Relaxed structures: Na3OCl

The amount of P in Na3OCl was varied, by putting it in place of one O atom in cells of 40 and 20 atoms. In each cell the atoms and the lattice relaxed.

Na3OCl (Pm-3m), relaxed in PBEsol (VASP):
{"group": "Pm-3m", "cell": {"a": 4.482}, "sites": [["Cl", "1b", 0.5, 0.5, 0.5], ["Na", "3d", 0, 0, 0.5], ["O", "1a", 0, 0, 0]]}

P substituting for O in Na3OCl (Pm-3m), 12.5% P, spin-polarized, relaxed in PBEsol (VASP):
{"group": "Pm-3m", "cell": {"a": 9.203}, "sites": [["Cl", "8g", 0.2574, 0.2574, 0.2574], ["Na", "6e", 0, 0, 0.2734], ["Na", "6f", 0.252, 0.5, 0.5], ["Na", "12h", 0, 0.2535, 0.5], ["O", "1b", 0.5, 0.5, 0.5], ["O", "3c", 0, 0.5, 0.5], ["O", "3d", 0, 0, 0.5], ["P", "1a", 0, 0, 0]]}

P substituting for O in Na3OCl (Pm-3m), 12.5% P, spin-polarized, relaxed in PBE (SIESTA):
{"group": "Pm-3m", "cell": {"a": 9.313}, "sites": [["Cl", "8g", 0.2574, 0.2574, 0.2574], ["Na", "6e", 0, 0, 0.2732], ["Na", "6f", 0.2522, 0.5, 0.5], ["Na", "12h", 0, 0.2535, 0.5], ["O", "1b", 0.5, 0.5, 0.5], ["O", "3c", 0, 0.5, 0.5], ["O", "3d", 0, 0, 0.5], ["P", "1a", 0, 0, 0]]}

P substituting for O in Na3OCl (Pm-3m), 25% P, spin-polarized, relaxed in PBEsol (VASP):
{"group": "Im-3m", "cell": {"a": 9.411}, "sites": [["Cl", "8c", 0.25, 0.25, 0.25], ["Na", "12d", 0, 0.25, 0.5], ["Na", "12e", 0, 0, 0.2734], ["O", "6b", 0, 0, 0.5], ["P", "2a", 0, 0, 0]]}

P substituting for O in Na3OCl (Pm-3m), 25% P, spin-polarized, relaxed in PBE (SIESTA):
{"group": "Im-3m", "cell": {"a": 9.513}, "sites": [["Cl", "8c", 0.25, 0.25, 0.25], ["Na", "12d", 0, 0.25, 0.5], ["Na", "12e", 0, 0, 0.2731], ["O", "6b", 0, 0, 0.5], ["P", "2a", 0, 0, 0]]}
